Relaxed structures: GeCrTe3

In a sheet of GeCrTe3, a fraction x of the Ge atoms was replaced by Sn. Every composition used one cell of 10 atoms with 2 of these sites, and the atoms and the in-plane lattice relaxed.

A sheet of GeCrTe3, spin-polarized, relaxed in LDA (GPAW):
10
Lattice="6.711 0 0 -3.3555 5.8119 0 0 0 16.4029" pbc="T T F"
Te 2.531 0 6.528
Te -1.266 2.192 6.528
Te 2.09 3.62 6.528
Ge 0 0 7.012
Cr 3.356 1.937 8.201
Cr 0 3.875 8.201
Ge 0 0 9.391
Te 4.18 0 9.875
Te 1.266 2.192 9.875
Te -2.09 3.62 9.875

A sheet of SnGeCr2Te6, spin-polarized, relaxed in LDA (GPAW):
10
Lattice="6.7797 0 0 -3.3899 5.8714 0 0 0 16.503" pbc="T T F"
Te 2.53 0 6.548
Te -1.265 2.191 6.548
Te 2.125 3.68 6.548
Ge 0 0 7.092
Cr 3.39 1.957 8.196
Cr 0 3.914 8.196
Sn 0 0 9.649
Te 4.039 0 9.913
Te 1.37 2.373 9.913
Te -2.02 3.498 9.913

A sheet of SnCrTe3, spin-polarized, relaxed in LDA (GPAW):
10
Lattice="6.8799 0 0 -3.4399 5.9582 0 0 0 16.5519" pbc="T T F"
Te 2.74 0 6.592
Te -1.37 2.373 6.592
Te 2.07 3.585 6.592
Sn 0 0 6.915
Cr 3.44 1.986 8.276
Cr 0 3.972 8.276
Sn 0 0 9.637
Te 4.14 0 9.96
Te 1.37 2.373 9.96
Te -2.07 3.585 9.96
